Relaxed structures: NbAs2

Films of NbAs2 were cut with (100) or (110) faces. Each has the bulk's composition, and bare surfaces. The in-plane lattice was held at the bulk's, and all atoms relaxed.

The (110) surface of NbAs2 (C2/m), 9.3 Å film, relaxed in r2SCAN (VASP):
18
Lattice="4.9865 0.0046 0 -1.3713 6.9478 0 0 0 21.7359" pbc="T T F"
As 0.532 1.057 6.572
As -0.656 4.135 7.186
Nb 3.14 1.865 7.286
As 1.749 3.957 8.054
Nb 3.168 6.274 8.319
As 2.065 0.083 8.944
As 4.472 1.703 9.629
Nb 2.007 2.474 10.344
As 3.38 4.783 10.429
As 0.639 4.564 11.307
Nb 2.012 6.873 11.392
As 0.919 0.696 12.107
As 3.326 2.317 12.792
Nb 0.851 3.073 13.417
As 2.271 5.39 13.681
Nb 2.25 0.535 14.45
As -0.311 5.207 14.55
As -0.128 1.338 15.164
